Relaxed structures: Pt2Al3

In Pt2Al3, every Pt atom was replaced by Ni, Cu or Ag. Each began in the structure of Pt2Al3, and the atoms and the lattice relaxed within its symmetry.

Ag2Al3 (P-3m1), unstable to distortion according to a learned potential, relaxed in PBE:
{"group": "P-3m1", "cell": {"a": 4.396, "c": 5.448}, "sites": [["Ag", "2d", "1/3", "2/3", 0.1727], ["Al", "1a", 0, 0, 0], ["Al", "2d", "1/3", "2/3", 0.6484]]}
